Crystal record: Li2KInCl6 (R-3)

Li2KInCl6 was derived from Li2AgInCl6 (R3) by replacing Ag by K.

Method
r2SCAN: meta-GGA DFT (our DFT code), gave the structure
HSE06: hybrid DFT (our DFT code), at the r2SCAN geometry
PBEsol: plane-wave DFT (our DFT code), relaxed for itself

Computing times, on virtual CPUs of a shared Intel Xeon server
Method | k-points | One run
r2SCAN (our DFT code) | 5×5×5 | 2.8 min on 1 CPU
PBEsol (our DFT code) | 5×5×5 | 57 s on 1 CPU
rSCAN (VASP) | 5×5×5 | not given
HSE06 (our DFT code) | 3×3×3 | 3 min on 1 CPU
DD-r2SCANH (our DFT code) | 3×3×3 | 4.7 min on 1 CPU
One run is the wall time to compute the 10-atom cell from scratch, at fixed geometry with those k-points, plus any analysis of its bands, orbitals and charges, which differs between methods. One run of DD-r2SCANH (our DFT code) leaves out the run for its permittivity.

An atom moved by 2.9 Å as the cell relaxed, so its bonds may not be those that it was built with. The cell's proportions changed by 28% as it relaxed.

Structure
The crystal is trigonal (R-3). Its primitive cell in extended XYZ format, in Å:
10
Lattice="3.2077 1.852 7.4537 -3.2077 1.852 7.4537 0 -3.704 7.4537" pbc="T T T"
Li 0 0 21.933
Li 0 0 14.249
Cl -1.107 1.858 12.954
Cl 2.162 0.03 12.954
Cl -1.055 -1.888 12.954
Cl 1.055 -1.816 8.321
Cl -2.1 -0.006 8.321
Cl 1.045 1.822 8.321
K 0 0 18.091
In 0 0 6.91

Properties
Band gap (eV): r2SCAN gives 4.62, HSE06 gives 5.38, PBEsol gives 3.95
Formation energy (eV/atom): r2SCAN gives −1.860, PBEsol gives −1.655
Volume per atom (Å³): r2SCAN gives 26.57, PBEsol gives 26.03
Mean static permittivity: r2SCAN gives 6.6, PBEsol gives 6.8
Bulk modulus (GPa): PBEsol gives 16
Harmonic-mean electron mass (m_e): r2SCAN gives 0.928, PBEsol gives 0.807

In r2SCAN the gap is indirect; the valence edge is mainly Cl p; the conduction edge is mainly In s and Cl p. The hybrid DD-r2SCANH in our DFT code disagrees on the band gap, giving 7.62 eV.

Stability
At 0 K, r2SCAN finds no imaginary vibration at the zone centre.